Relaxed structures: AlAs

A uniaxial stress strained AlAs along [1-100]. Positive strain is tensile. The atoms and the rest of the lattice relaxed, so that the only stress is the imposed one.

AlAs (P63mc), -0.75% uniaxial strain along [1-100], relaxed in LDA (VASP):
{"group": "Cmc2_1", "cell": {"a": 3.993, "b": 6.845, "c": 6.555}, "sites": [["Al", "4a", 0, 0.3336, 0.9989], ["As", "4a", 0, 0.3318, 0.6251]]}

AlAs (P63mc), +0.75% uniaxial strain along [1-100], relaxed in LDA (VASP):
{"group": "Cmc2_1", "cell": {"a": 3.972, "b": 6.948, "c": 6.539}, "sites": [["Al", "4a", 0, 0.3331, 0.4995], ["As", "4a", 0, 0.3348, 0.1245]]}

AlAs (P63mc), +1.5% uniaxial strain along [1-100], relaxed in LDA (VASP):
{"group": "Cmc2_1", "cell": {"a": 3.962, "b": 7.0, "c": 6.531}, "sites": [["Al", "4a", 0, 0.3328, 0.4998], ["As", "4a", 0, 0.3361, 0.1242]]}

AlAs (P63mc), +1.5% uniaxial strain along [1-100], other dimensions held, relaxed in LDA (VASP):
{"group": "Cmc2_1", "cell": {"a": 3.982, "b": 7.0, "c": 6.547}, "sites": [["Al", "4a", 0, 0.3329, 0.4998], ["As", "4a", 0, 0.3354, 0.1242]]}
